Relaxed structures: CuGaSe2

Biaxial strain was applied to CuGaSe2 in the (100) plane. Positive strain is tensile. The atoms and the rest of the lattice relaxed, so that the only stress is the imposed one.

CuGaSe2 (Pmn21), -1% biaxial strain in the (100) plane, relaxed in LDA (GPAW):
{"group": "Pmn2_1", "cell": {"a": 3.977, "b": 7.72, "c": 5.454}, "sites": [["Cu", "2a", 0, 0.8787, 0.9794], ["Ga", "2a", 0, 0.3617, 0.0182], ["Se", "2a", 0, 0.1116, 0.2572], ["Se", "2a", 0, 0.6348, 0.2452]]}

CuGaSe2 (Pmn21), +1% biaxial strain in the (100) plane, relaxed in LDA (GPAW):
{"group": "Pmn2_1", "cell": {"a": 3.907, "b": 7.876, "c": 5.565}, "sites": [["Cu", "2a", 0, 0.8787, 0.9854], ["Ga", "2a", 0, 0.3611, 0.0198], ["Se", "2a", 0, 0.1126, 0.2527], ["Se", "2a", 0, 0.6337, 0.2421]]}

CuGaSe2 (Pmn21), +2% biaxial strain in the (100) plane, relaxed in LDA (GPAW):
{"group": "Pmn2_1", "cell": {"a": 3.874, "b": 7.954, "c": 5.62}, "sites": [["Cu", "2a", 0, 0.8789, 0.9881], ["Ga", "2a", 0, 0.3608, 0.0203], ["Se", "2a", 0, 0.1131, 0.2508], ["Se", "2a", 0, 0.6333, 0.2408]]}

CuGaSe2 (Pmn21), +2% biaxial strain in the (100) plane, other dimensions held, relaxed in LDA (GPAW):
{"group": "Pmn2_1", "cell": {"a": 3.942, "b": 7.954, "c": 5.62}, "sites": [["Cu", "2a", 0, 0.8799, 0.9851], ["Ga", "2a", 0, 0.3613, 0.0199], ["Se", "2a", 0, 0.1134, 0.2525], ["Se", "2a", 0, 0.6338, 0.2426]]}
